Relaxed structures: VAl3

In VAl3, one V atom in 9 was replaced by Zn or Ga. All runs used one cell of 36 atoms, in which the atoms and the lattice relaxed.

Zn substituting for V in VAl3 (I4/mmm), 1 in 9, relaxed in r2SCAN:
{"group": "I4/mmm", "cell": {"a": 11.342, "c": 8.175}, "sites": [["Al", "2b", 0, 0, 0.5], ["Al", "4d", 0, 0.5, 0.25], ["Al", "8h", 0.1703, 0.1703, 0], ["Al", "8j", 0, 0.334, 0.5], ["Al", "16k", 0.1666, 0.3334, 0.25], ["Al", "16n", 0, 0.1699, 0.2497], ["V", "8h", 0.1638, 0.1638, 0.5], ["V", "8i", 0, 0.334, 0], ["Zn", "2a", 0, 0, 0]]}

Zn substituting for V in VAl3 (I4/mmm), 1 in 9, relaxed in PBEsol:
{"group": "I4/mmm", "cell": {"a": 11.328, "c": 8.182}, "sites": [["Al", "2b", 0, 0, 0.5], ["Al", "4d", 0, 0.5, 0.25], ["Al", "8h", 0.1702, 0.1702, 0], ["Al", "8j", 0, 0.334, 0.5], ["Al", "16k", 0.1666, 0.3334, 0.25], ["Al", "16n", 0, 0.1701, 0.2497], ["V", "8h", 0.1636, 0.1636, 0.5], ["V", "8i", 0, 0.3343, 0], ["Zn", "2a", 0, 0, 0]]}

Zn substituting for V in VAl3 (I4/mmm), 1 in 9, relaxed in HSE06:
{"group": "I4/mmm", "cell": {"a": 11.329, "c": 8.183}, "sites": [["Al", "2b", 0, 0, 0.5], ["Al", "4d", 0, 0.5, 0.25], ["Al", "8h", 0.1717, 0.1717, 0], ["Al", "8j", 0, 0.3345, 0.5], ["Al", "16k", 0.1665, 0.3335, 0.25], ["Al", "16n", 0, 0.17, 0.2506], ["V", "8h", 0.1636, 0.1636, 0.5], ["V", "8i", 0, 0.3336, 0], ["Zn", "2a", 0, 0, 0]]}

Zn substituting for V in VAl3 (I4/mmm), 1 in 9, relaxed in HSEsol:
{"group": "I4/mmm", "cell": {"a": 11.264, "c": 8.137}, "sites": [["Al", "2b", 0, 0, 0.5], ["Al", "4d", 0, 0.5, 0.25], ["Al", "8h", 0.1716, 0.1716, 0], ["Al", "8j", 0, 0.3344, 0.5], ["Al", "16k", 0.1665, 0.3335, 0.25], ["Al", "16n", 0, 0.17, 0.2505], ["V", "8h", 0.1636, 0.1636, 0.5], ["V", "8i", 0, 0.3337, 0], ["Zn", "2a", 0, 0, 0]]}

Ga substituting for V in VAl3 (I4/mmm), 1 in 9, relaxed in r2SCAN:
{"group": "I4/mmm", "cell": {"a": 11.365, "c": 8.181}, "sites": [["Al", "2b", 0, 0, 0.5], ["Al", "4d", 0, 0.5, 0.25], ["Al", "8h", 0.1712, 0.1712, 0], ["Al", "8j", 0, 0.3344, 0.5], ["Al", "16k", 0.1666, 0.3334, 0.25], ["Al", "16n", 0, 0.171, 0.2507], ["Ga", "2a", 0, 0, 0], ["V", "8h", 0.1637, 0.1637, 0.5], ["V", "8i", 0, 0.3339, 0]]}

Ga substituting for V in VAl3 (I4/mmm), 1 in 9, relaxed in PBEsol:
{"group": "I4/mmm", "cell": {"a": 11.351, "c": 8.191}, "sites": [["Al", "2b", 0, 0, 0.5], ["Al", "4d", 0, 0.5, 0.25], ["Al", "8h", 0.1713, 0.1713, 0], ["Al", "8j", 0, 0.3345, 0.5], ["Al", "16k", 0.1666, 0.3334, 0.25], ["Al", "16n", 0, 0.1712, 0.251], ["Ga", "2a", 0, 0, 0], ["V", "8h", 0.1635, 0.1635, 0.5], ["V", "8i", 0, 0.334, 0]]}

Ga substituting for V in VAl3 (I4/mmm), 1 in 9, relaxed in HSE06:
{"group": "I4/mmm", "cell": {"a": 11.351, "c": 8.188}, "sites": [["Al", "2b", 0, 0, 0.5], ["Al", "4d", 0, 0.5, 0.25], ["Al", "8h", 0.1726, 0.1726, 0], ["Al", "8j", 0, 0.3349, 0.5], ["Al", "16k", 0.1665, 0.3335, 0.25], ["Al", "16n", 0, 0.1711, 0.2515], ["Ga", "2a", 0, 0, 0], ["V", "8h", 0.1634, 0.1634, 0.5], ["V", "8i", 0, 0.3335, 0]]}

Ga substituting for V in VAl3 (I4/mmm), 1 in 9, relaxed in HSEsol:
{"group": "I4/mmm", "cell": {"a": 11.286, "c": 8.142}, "sites": [["Al", "2b", 0, 0, 0.5], ["Al", "4d", 0, 0.5, 0.25], ["Al", "8h", 0.1725, 0.1725, 0], ["Al", "8j", 0, 0.3349, 0.5], ["Al", "16k", 0.1665, 0.3335, 0.25], ["Al", "16n", 0, 0.1711, 0.2515], ["Ga", "2a", 0, 0, 0], ["V", "8h", 0.1634, 0.1634, 0.5], ["V", "8i", 0, 0.3336, 0]]}
